Relaxed structures: NbW3S5Te3

In NbW3S5Te3, one Te atom in 12 (site 1 of 3) was replaced by Cl or Sb. All runs used one cell of 48 atoms, in which the atoms and the lattice relaxed.

Cl substituting for Te (site 1 of 3) in NbW3S5Te3 (P3m1), 1 in 12, relaxed in r2SCAN+rVV10:
{"group": "P3m1", "cell": {"a": 6.642, "c": 25.97}, "sites": [["Cl", "1c", "2/3", "1/3", 0.9295], ["Nb", "1c", "2/3", "1/3", 0.1143], ["Nb", "3d", 0.1596, 0.3192, 0.1129], ["S", "1b", "1/3", "2/3", 0.0567], ["S", "1b", "1/3", "2/3", 0.6932], ["S", "1c", "2/3", "1/3", 0.3184], ["S", "1c", "2/3", "1/3", 0.435], ["S", "1c", "2/3", "1/3", 0.8107], ["S", "3d", 0.1639, 0.3278, 0.8117], ["S", "3d", 0.1666, 0.3333, 0.435], ["S", "3d", 0.1668, 0.3335, 0.3184], ["S", "3d", 0.3333, 0.1667, 0.6931], ["S", "3d", 0.3385, 0.1693, 0.0545], ["Te", "1b", "1/3", "2/3", 0.1874], ["Te", "1b", "1/3", "2/3", 0.5625], ["Te", "3d", 0.1677, 0.3353, 0.943], ["Te", "3d", 0.3314, 0.1657, 0.1911], ["Te", "3d", 0.3333, 0.1667, 0.5625], ["W", "1b", "1/3", "2/3", 0.3768], ["W", "1b", "1/3", "2/3", 0.8681], ["W", "1c", "2/3", "1/3", 0.636], ["W", "3d", 0.1667, 0.3334, 0.636], ["W", "3d", 0.3333, 0.1666, 0.3768], ["W", "3d", 0.3369, 0.1685, 0.8688]]}

Cl substituting for Te (site 1 of 3) in NbW3S5Te3 (P3m1), 1 in 12, relaxed in rVV10:
{"group": "P3m1", "cell": {"a": 6.739, "c": 26.051}, "sites": [["Cl", "1c", "2/3", "1/3", 0.9293], ["Nb", "1c", "2/3", "1/3", 0.1148], ["Nb", "3d", 0.1597, 0.3194, 0.1135], ["S", "1b", "1/3", "2/3", 0.0571], ["S", "1b", "1/3", "2/3", 0.6938], ["S", "1c", "2/3", "1/3", 0.3182], ["S", "1c", "2/3", "1/3", 0.4359], ["S", "1c", "2/3", "1/3", 0.809], ["S", "3d", 0.1638, 0.3276, 0.8098], ["S", "3d", 0.1666, 0.3333, 0.436], ["S", "3d", 0.1668, 0.3335, 0.3182], ["S", "3d", 0.3333, 0.1667, 0.6937], ["S", "3d", 0.3385, 0.1692, 0.0545], ["Te", "1b", "1/3", "2/3", 0.1891], ["Te", "1b", "1/3", "2/3", 0.5615], ["Te", "3d", 0.1676, 0.3352, 0.943], ["Te", "3d", 0.3317, 0.1659, 0.1928], ["Te", "3d", 0.3333, 0.1667, 0.5615], ["W", "1b", "1/3", "2/3", 0.3772], ["W", "1b", "1/3", "2/3", 0.8667], ["W", "1c", "2/3", "1/3", 0.6361], ["W", "3d", 0.1667, 0.3334, 0.6361], ["W", "3d", 0.3333, 0.1666, 0.3771], ["W", "3d", 0.3366, 0.1683, 0.8675]]}

Sb substituting for Te (site 1 of 3) in NbW3S5Te3 (P3m1), 1 in 12, relaxed in r2SCAN+rVV10:
{"group": "P3m1", "cell": {"a": 6.672, "c": 26.13}, "sites": [["Nb", "1c", "2/3", "1/3", 0.1155], ["Nb", "3d", 0.1738, 0.3476, 0.1161], ["S", "1b", "1/3", "2/3", 0.0562], ["S", "1b", "1/3", "2/3", 0.6921], ["S", "1c", "2/3", "1/3", 0.3203], ["S", "1c", "2/3", "1/3", 0.4359], ["S", "1c", "2/3", "1/3", 0.8062], ["S", "3d", 0.1664, 0.3327, 0.8078], ["S", "3d", 0.1666, 0.3332, 0.3204], ["S", "3d", 0.1667, 0.3334, 0.4359], ["S", "3d", 0.3292, 0.1646, 0.06], ["S", "3d", 0.3333, 0.1667, 0.6921], ["Sb", "1c", "2/3", "1/3", 0.9408], ["Te", "1b", "1/3", "2/3", 0.1955], ["Te", "1b", "1/3", "2/3", 0.5628], ["Te", "3d", 0.1664, 0.3329, 0.9358], ["Te", "3d", 0.3333, 0.1667, 0.5628], ["Te", "3d", 0.3343, 0.1672, 0.1918], ["W", "1b", "1/3", "2/3", 0.3782], ["W", "1b", "1/3", "2/3", 0.8628], ["W", "1c", "2/3", "1/3", 0.6357], ["W", "3d", 0.1667, 0.3334, 0.6357], ["W", "3d", 0.3334, 0.1667, 0.3782], ["W", "3d", 0.3401, 0.1701, 0.8627]]}
